Orthorhombic Ge5Sn7 from first principles

This crystal was modelled from Ge5Si7 (Pmm2; itself made from Si by substitution) by replacing Si by Sn.

How was it computed?
GPAW relaxed the cell in PBEsol, with GPAW's PBE PAW data sets, plane waves to 550 eV, Gaussian smearing of 0.1 eV. A copy was also relaxed with the machine-learned potential PET-OMAD-S.

Computing times, on virtual CPUs of a shared server
Method | k-points | One run
PBEsol (GPAW) | 7×7×2 | 2 min on 8 CPUs
r2SCAN (VASP) | 7×7×2 | not given
PET-OMAD-S | n/a | under 1 s on 1 CPU
One run is the wall time to compute the 12-atom cell from scratch, at fixed geometry with those k-points, plus any analysis of its bands, orbitals and charges, which differs between methods.

The density of states is a broadened average over interpolated bands, and can be 20% or more from the value at the Fermi level itself.

Where are the atoms?
The crystal is orthorhombic (Pmm2). Its primitive cell in POSCAR format:
Ge5Sn7
1.0
4.3742 0 0
0 4.3668 0
0 0 18.5527
Sn Ge
7 5
Direct
0.5 0 0.2612
0 0 0.1686
0 0.5 0.424
0.5 0 0.5867
0.5 0 0.9132
0 0 0.8204
0 0.5 0.076
0.5 0.5 0.3425
0 0 0.5055
0 0.5 0.7389
0.5 0.5 0.6684
0.5 0.5 0.9946

What is known of its stability?
At 0 K, PET-OMAD-S finds no imaginary vibration in a supercell of 48 atoms. In PBEsol it is unstable against its elements.

What does the calculation predict?
Property | PBEsol | PET-OMAD-S
Formation energy (eV/atom) | 0.043 | 0.044
Volume per atom (Å³) | 29.53 | 29.56
Bulk modulus (GPa) | n/a | 47
Density of states within 0.4 eV of E_F (states/eV per atom) | 0.11 | n/a

It has no band gap in PBEsol, and the states at the Fermi level are mainly Sn p and Ge p.